Relaxed structures: Cd3ZnS4

In Cd3ZnS4, every S atom was replaced by O, Se or Te. Each began in the structure of Cd3ZnS4, and the atoms and the lattice relaxed within its symmetry.

Cd3ZnS4 (P-43m), relaxed in PBE (VASP):
{"group": "P-43m", "cell": {"a": 5.812}, "sites": [["Cd", "3c", 0, 0.5, 0.5], ["S", "4e", 0.2368, 0.2368, 0.2368], ["Zn", "1a", 0, 0, 0]]}

Cd3ZnS4 (P-43m), relaxed in PBE+D3(BJ) (GPAW):
{"group": "P-43m", "cell": {"a": 5.726}, "sites": [["Cd", "3c", 0, 0.5, 0.5], ["S", "4e", 0.2369, 0.2369, 0.2369], ["Zn", "1a", 0, 0, 0]]}

Cd3ZnO4 (P-43m), relaxed in PBE (VASP):
{"group": "P-43m", "cell": {"a": 5.016}, "sites": [["Cd", "3c", 0, 0.5, 0.5], ["O", "4e", 0.232, 0.232, 0.232], ["Zn", "1a", 0, 0, 0]]}

Cd3ZnO4 (P-43m), relaxed in PBE+D3(BJ) (GPAW):
{"group": "P-43m", "cell": {"a": 4.956}, "sites": [["Cd", "3c", 0, 0.5, 0.5], ["O", "4e", 0.2324, 0.2324, 0.2324], ["Zn", "1a", 0, 0, 0]]}

Cd3ZnSe4 (P-43m), relaxed in PBE+D3(BJ) (GPAW):
{"group": "P-43m", "cell": {"a": 5.989}, "sites": [["Cd", "3c", 0, 0.5, 0.5], ["Se", "4e", 0.238, 0.238, 0.238], ["Zn", "1a", 0, 0, 0]]}

Cd3ZnTe4 (P-43m), relaxed in PBE (VASP):
{"group": "P-43m", "cell": {"a": 6.513}, "sites": [["Cd", "3c", 0, 0.5, 0.5], ["Te", "4e", 0.2396, 0.2396, 0.2396], ["Zn", "1a", 0, 0, 0]]}

Cd3ZnTe4 (P-43m), relaxed in PBE+D3(BJ) (GPAW):
{"group": "P-43m", "cell": {"a": 6.39}, "sites": [["Cd", "3c", 0, 0.5, 0.5], ["Te", "4e", 0.2397, 0.2397, 0.2397], ["Zn", "1a", 0, 0, 0]]}

Cd3ZnSe4 (P-43m), held on the lattice of Cd3ZnS4, relaxed in PBE (VASP):
{"group": "P-43m", "cell": {"a": 5.813}, "sites": [["Cd", "3c", 0, 0.5, 0.5], ["Se", "4e", 0.2372, 0.2372, 0.2372], ["Zn", "1a", 0, 0, 0]]}

Cd3ZnSe4 (P-43m), held on the lattice of Cd3ZnS4, relaxed in PBE+D3(BJ) (GPAW):
{"group": "P-43m", "cell": {"a": 5.725}, "sites": [["Cd", "3c", 0, 0.5, 0.5], ["Se", "4e", 0.2374, 0.2374, 0.2374], ["Zn", "1a", 0, 0, 0]]}
